Relaxed structures: Sr2CN2ClBr

In Sr2CN2ClBr, one Cl atom in 6 was replaced by S or I. All runs used one cell of 42 atoms, in which the atoms and the lattice relaxed.

Sr2CN2ClBr (Cm), relaxed in PBEsol:
{"group": "Cm", "cell": {"a": 9.751, "b": 4.26, "c": 7.311, "beta": 97.65}, "sites": [["Br", "2a", 0.1911, 0.5, 0.867], ["C", "2a", 0.3187, 0, 0.2202], ["Cl", "2a", 0.4496, 0.5, 0.5678], ["N", "2a", 0.2028, 0, 0.271], ["N", "2a", 0.4344, 0, 0.1688], ["Sr", "2a", 0.0004, 0, 0.9976], ["Sr", "2a", 0.1356, 0.5, 0.441]]}

Sr2CN2ClBr (Cm), relaxed in r2SCAN:
{"group": "Cm", "cell": {"a": 9.807, "b": 4.304, "c": 7.42, "beta": 97.46}, "sites": [["Br", "2a", 0.1904, 0.5, 0.8661], ["C", "2a", 0.3188, 0, 0.2205], ["Cl", "2a", 0.4497, 0.5, 0.5665], ["N", "2a", 0.204, 0, 0.2704], ["N", "2a", 0.4334, 0, 0.1699], ["Sr", "2a", 0.0003, 0, 0.9995], ["Sr", "2a", 0.1359, 0.5, 0.4405]]}

S substituting for Cl in Sr2CN2ClBr (Cm), 1 in 6, spin-polarized, relaxed in HSE06:
42
Lattice="9.7661 0 0.0234 3.9424 6.4605 7.504 3.9424 -6.4605 7.504" pbc="T T T"
Sr 0.013 0 0.021
N 4.079 0 1.249
C 2.911 0 1.623
N 1.744 0 1.994
Sr 10.681 -2.158 3.317
Sr 5.752 0 3.277
Sr 10.681 2.158 3.317
S 8.688 0 4.023
Cl 3.859 -2.147 4.29
Cl 3.859 2.147 4.29
Br 5.926 -4.295 6.495
Br 10.774 -2.078 6.486
Br 6.004 0 6.46
Br 10.774 2.078 6.486
Br 5.926 4.295 6.495
Sr 8.844 -4.294 7.516
Sr 3.951 -2.144 7.522
Sr 3.951 2.144 7.522
Sr 8.844 4.294 7.516
Sr 8.835 0 7.702
N 12.893 -4.304 8.798
N 8.024 -2.174 8.844
N 12.906 0 8.815
N 8.024 2.174 8.844
N 12.893 4.304 8.798
C 11.718 -4.293 9.156
C 6.847 -2.156 9.186
C 11.746 0 9.21
C 6.847 2.156 9.186
C 11.718 4.293 9.156
N 10.545 -4.28 9.505
N 5.67 -2.137 9.523
N 5.67 2.137 9.523
N 10.545 4.28 9.505
N 10.585 0 9.604
Sr 9.745 -2.179 10.85
Sr 14.61 0 10.837
Sr 9.745 2.179 10.85
Cl 12.7 -2.146 11.79
Cl 7.815 0 11.754
Cl 12.7 2.146 11.79
Br 14.764 0 13.998

S substituting for Cl in Sr2CN2ClBr (Cm), 1 in 6, spin-polarized, relaxed in PBEsol:
42
Lattice="9.7593 0 0.0645 3.9715 6.4034 7.2618 3.9715 -6.4034 7.2618" pbc="T T T"
Sr 9.743 0 0.085
N 4.049 0 1.231
C 2.875 0 1.618
N 1.696 0 1.987
Sr 5.775 0 3.174
Sr 10.654 -2.148 3.299
Sr 10.654 2.148 3.299
Cl 3.879 -2.132 4.143
S 8.637 0 4.091
Cl 3.879 2.132 4.143
Br 5.95 -4.291 6.316
Br 6.072 0 6.255
Br 5.95 4.291 6.316
Br 10.882 -2.17 6.365
Br 10.882 2.17 6.365
Sr 4.016 -2.136 7.245
Sr 4.016 2.136 7.245
Sr 8.839 -4.26 7.263
Sr 8.944 0 7.274
Sr 8.839 4.26 7.263
N 8.071 -2.116 8.51
N 12.977 0 8.533
N 8.071 2.116 8.51
N 12.93 -4.264 8.572
N 12.93 4.264 8.572
C 11.738 -4.251 8.906
C 6.89 -2.122 8.874
C 11.797 0 8.903
C 6.89 2.122 8.874
C 11.738 4.251 8.906
N 10.549 -4.235 9.228
N 5.707 -2.129 9.232
N 5.707 2.129 9.232
N 10.549 4.235 9.228
N 10.618 0 9.271
Sr 9.766 -2.129 10.493
Sr 14.66 0 10.535
Sr 9.766 2.129 10.493
Cl 12.718 -2.105 11.439
Cl 7.838 0 11.406
Cl 12.718 2.105 11.439
Br 14.805 0 13.625

S substituting for Cl in Sr2CN2ClBr (Cm), 1 in 6, spin-polarized, relaxed in r2SCAN:
42
Lattice="9.8017 0 0.0278 3.9603 6.4539 7.4158 3.9603 -6.4539 7.4158" pbc="T T T"
Sr 9.806 0 0.039
N 4.086 0 1.232
C 2.915 0 1.613
N 1.744 0 1.986
Sr 5.784 0 3.239
Sr 10.726 -2.157 3.301
Sr 10.726 2.157 3.301
S 8.712 0 4.014
Cl 3.874 -2.146 4.229
Cl 3.874 2.146 4.229
Br 5.95 -4.296 6.435
Br 10.844 -2.108 6.439
Br 6.031 0 6.395
Br 10.844 2.108 6.439
Br 5.95 4.296 6.435
Sr 8.867 -4.291 7.41
Sr 3.973 -2.145 7.421
Sr 3.973 2.145 7.421
Sr 8.867 4.291 7.41
Sr 8.885 0 7.549
N 12.943 -4.307 8.711
N 8.058 -2.161 8.72
N 12.963 0 8.709
N 8.058 2.161 8.72
N 12.943 4.307 8.711
C 11.76 -4.29 9.059
C 6.879 -2.149 9.072
C 11.796 0 9.096
C 6.879 2.149 9.072
C 11.76 4.29 9.059
N 10.58 -4.271 9.396
N 5.699 -2.137 9.418
N 5.699 2.137 9.418
N 10.58 4.271 9.396
N 10.628 0 9.481
Sr 9.785 -2.168 10.72
Sr 14.678 0 10.722
Sr 9.785 2.168 10.72
Cl 12.742 -2.139 11.647
Cl 7.84 0 11.618
Cl 12.742 2.139 11.647
Br 14.825 0 13.859

I substituting for Cl in Sr2CN2ClBr (Cm), 1 in 6, relaxed in HSE06:
42
Lattice="9.8347 0 0.0185 3.9665 6.4927 7.5047 3.9665 -6.4927 7.5047" pbc="T T T"
Sr 9.827 0 0.065
N 4.075 0 1.195
C 2.914 0 1.593
N 1.758 0 1.995
Sr 5.651 0 3.243
Sr 10.833 -2.23 3.273
Sr 10.833 2.23 3.273
Cl 3.879 -2.191 4.239
Cl 3.879 2.191 4.239
I 8.709 0 4.323
Br 5.951 -4.315 6.494
Br 10.908 -2.153 6.51
Br 5.879 0 6.533
Br 10.908 2.153 6.51
Br 5.951 4.315 6.494
Sr 8.91 -4.312 7.485
Sr 8.91 4.312 7.485
Sr 13.795 -2.156 7.569
Sr 13.795 2.156 7.569
Sr 8.888 0 7.654
N 12.976 -4.314 8.82
N 8.082 -2.183 8.81
N 8.082 2.183 8.81
N 12.976 4.314 8.82
N 12.981 0 8.852
C 11.797 -4.323 9.164
C 6.911 -2.157 9.164
C 11.814 0 9.222
C 6.911 2.157 9.164
C 11.797 4.323 9.164
N 10.619 -4.333 9.504
N 5.737 -2.132 9.517
N 5.737 2.132 9.517
N 10.619 4.333 9.504
N 10.644 0 9.59
Sr 9.82 -2.184 10.822
Sr 14.727 0 10.827
Sr 9.82 2.184 10.822
Cl 7.877 0 11.742
Cl 12.805 -2.167 11.777
Cl 12.805 2.167 11.777
Br 14.863 0 13.987

I substituting for Cl in Sr2CN2ClBr (Cm), 1 in 6, relaxed in PBEsol:
42
Lattice="9.8118 0 -0.0033 3.9409 6.4136 7.3004 3.9409 -6.4136 7.3004" pbc="T T T"
Sr 9.803 0 0.014
N 4.07 0 1.136
C 2.902 0 1.541
N 1.737 0 1.952
Sr 10.804 -2.203 3.173
Sr 5.625 0 3.163
Sr 10.804 2.203 3.173
Cl 3.852 -2.172 4.142
Cl 3.852 2.172 4.142
I 8.666 0 4.157
Br 5.937 -4.263 6.34
Br 10.867 -2.114 6.331
Br 10.867 2.114 6.331
Br 5.937 4.263 6.34
Br 5.881 0 6.354
Sr 8.874 -4.258 7.242
Sr 8.874 4.258 7.242
Sr 13.745 -2.128 7.305
Sr 13.745 2.128 7.305
Sr 8.845 0 7.424
N 12.935 -4.257 8.546
N 12.935 4.257 8.546
N 8.058 -2.164 8.559
N 12.942 0 8.573
N 8.058 2.164 8.559
C 11.748 -4.27 8.896
C 6.874 -2.131 8.91
C 6.874 2.131 8.91
C 11.748 4.27 8.896
C 11.767 0 8.953
N 10.562 -4.284 9.242
N 10.562 4.284 9.242
N 5.69 -2.099 9.259
N 10.59 0 9.332
N 5.69 2.099 9.259
Sr 9.78 -2.16 10.535
Sr 14.669 0 10.521
Sr 9.78 2.16 10.535
Cl 12.74 -2.144 11.44
Cl 7.827 0 11.431
Cl 12.74 2.144 11.44
Br 14.805 0 13.611

I substituting for Cl in Sr2CN2ClBr (Cm), 1 in 6, relaxed in r2SCAN:
42
Lattice="9.8631 0 0.0082 3.9701 6.4825 7.4298 3.9701 -6.4825 7.4298" pbc="T T T"
Sr 9.851 0 0.038
N 4.084 0 1.172
C 2.92 0 1.575
N 1.76 0 1.981
Sr 10.867 -2.228 3.236
Sr 5.661 0 3.216
Sr 10.867 2.228 3.236
Cl 3.882 -2.192 4.203
Cl 3.882 2.192 4.203
I 8.721 0 4.25
Br 5.967 -4.309 6.444
Br 5.967 4.309 6.444
Br 10.931 -2.147 6.452
Br 5.9 0 6.474
Br 10.931 2.147 6.452
Sr 8.924 -4.305 7.389
Sr 8.924 4.305 7.389
Sr 13.823 -2.152 7.464
Sr 13.823 2.152 7.464
Sr 8.898 0 7.57
N 13.003 -4.304 8.716
N 8.099 -2.186 8.72
N 13.009 0 8.746
N 8.099 2.186 8.72
N 13.003 4.304 8.716
C 11.821 -4.316 9.062
C 6.922 -2.155 9.072
C 11.839 0 9.122
C 6.922 2.155 9.072
C 11.821 4.316 9.062
N 10.64 -4.33 9.406
N 5.743 -2.125 9.422
N 5.743 2.125 9.422
N 10.64 4.33 9.406
N 10.666 0 9.496
Sr 9.847 -2.183 10.718
Sr 14.763 0 10.713
Sr 9.847 2.183 10.718
Cl 12.824 -2.164 11.644
Cl 7.884 0 11.62
Cl 12.824 2.164 11.644
Br 14.893 0 13.853
